Tetragonal Mo4IrRhNi2 from first principles

Mo4IrRhNi2 was derived from Mo2RhCo (I4/mmm) by making a 1 + 1 superlattice of Rh and Ir (001) planes, then replacing Co by Ni.

How was it computed?
Structure relaxed by r2SCAN in a DFT program. Relaxed separately: the hybrid HSE06 and PBEsol.

Computing times, on virtual CPUs of a shared AMD EPYC server
Method | k-points | One run
r2SCAN | 9×9×5 | 41 s on 1 CPU
PBEsol | 9×9×5 | 25 s on 1 CPU
r2SCAN (second run) | 9×9×5 | 29 s on 1 CPU
HSE06 | 7×7×4 | 41 s on 4 CPUs
HSEsol | 7×7×4 | 48 s on 4 CPUs
One run is the wall time to compute the 8-atom cell from scratch, at fixed geometry with those k-points, plus any analysis of its bands, orbitals and charges, which differs between methods.

The properties listed below are for a state with no moment on Ni. HSE06 tends to make a metal's bands too wide and its moments too large, so a GGA is often nearer to measurement. The density of states is a broadened average over interpolated bands, and can be 20% or more from the value at the Fermi level itself.

What does the calculation predict?
Property | Method and value
Formation energy (eV/atom) | r2SCAN gives −0.086, HSE06 gives −0.049, PBEsol gives −0.114
Volume per atom (Å³) | r2SCAN gives 13.81, HSE06 gives 13.60, PBEsol gives 13.61
Bulk modulus (GPa) | r2SCAN gives 281, HSE06 gives 295, PBEsol gives 288
Density of states at E_F (states/eV per atom) | r2SCAN gives 0.83, HSE06 gives 0.49, PBEsol gives 0.90
Shear modulus (GPa) | r2SCAN gives 119, HSE06 gives 130, PBEsol gives 124
Debye temperature from elasticity (K) | r2SCAN gives 438, HSE06 gives 456, PBEsol gives 446

It has no band gap in r2SCAN, and the states at the Fermi level are mainly Mo d and Ni d. It has none in HSE06 or HSEsol either.

What is known of its stability?
At 0 K, PBEsol finds no imaginary vibration at the zone centre.

Where are the atoms?
{"space_group": "P4/mmm (No. 123)", "abc_angstrom": [3.748, 3.748, 7.866], "angles": [90, 90, 90], "sites": [["Ni", "1a", 0, 0, 0], ["Ni", "1d", 0.5, 0.5, 0.5], ["Mo", "4i", 0, 0.5, 0.2507], ["Ir", "1c", 0.5, 0.5, 0], ["Rh", "1b", 0, 0, 0.5]]}